Computed properties of Ta2Al3Si (Fmmm)

Ta2Al3Si was built from TaSn2 (I4/mcm) by replacing 75% of the Sn by Al in an ordered pattern, then replacing Sn by Si.

r2SCAN: meta-GGA DFT (our DFT code), gave the structure
HSE06: hybrid DFT (our DFT code), relaxed for itself
RPA@r2SCAN: random-phase approximation (VASP), at the r2SCAN geometry
PET-MAD-S 1.6: machine-learned potential, relaxed for itself

Computing times, on virtual CPUs of a shared AMD EPYC server
Method | k-points | One run
r2SCAN (our DFT code) | 9×9×9 | 52 s on 1 CPU
r2SCAN+SOC (our DFT code) | 9×9×9 | 2.9 min on 1 CPU
OFR2 (VASP) | 9×9×9 | not given
HSE06 (our DFT code) | 7×7×7 | 47 s on 4 CPUs
RPA@r2SCAN (VASP) | n/a | not given
PET-MAD-S 1.6 | n/a | under 1 s on 1 CPU
One run is the wall time to compute the 6-atom cell from scratch, at fixed geometry with those k-points, plus any analysis of its bands, orbitals and charges, which differs between methods. The RPA's time for a cell covers about twenty starts of its program, on the primitive cell and several k-meshes, which count as one run.

The RPA's numerical error is about 5 meV per atom in a crystal with a clear gap and 15 in one without, or at times three times that, so it doesn't resolve smaller differences. HSE06 tends to make a metal's bands too wide and its moments too large, so a GGA is often nearer to measurement. The density of states is a broadened average over interpolated bands, and can be 20% or more from the value at the Fermi level itself.

The crystal is orthorhombic, Fmmm (No. 69), with a = 5.522 Å, b = 9.166 Å, c = 9.531 Å. Its sites are Si 4a (0, 0, 0); Al 4b (0, 0, 1/2), 8c (0, 1/4, 1/4); Ta 8e (1/4, 1/4, 0).

Property | r2SCAN | HSE06 | RPA@r2SCAN | PET-MAD-S 1.6
Formation energy (eV/atom) | −0.017 | −0.054 | −0.010 | −0.010
Volume per atom (Å³) | 20.10 | 20.08 | n/a | 19.78
Bulk modulus (GPa) | n/a | 115 | n/a | 100
Density of states at E_F (states/eV per atom) | 0.28 | 0.20 | n/a | n/a
Shear modulus (GPa) | n/a | 44 | n/a | 55
Debye temperature from elasticity (K) | n/a | 318 | n/a | 355
Highest phonon at Γ (cm⁻¹) | 426 | 430 | n/a | 397

It has no band gap in r2SCAN, and the states at the Fermi level are mainly Ta d. It has none in HSE06 either.

At 0 K, r2SCAN finds no imaginary vibration at the zone centre, though PBEsol in our DFT code finds almost no stiffness against one strain.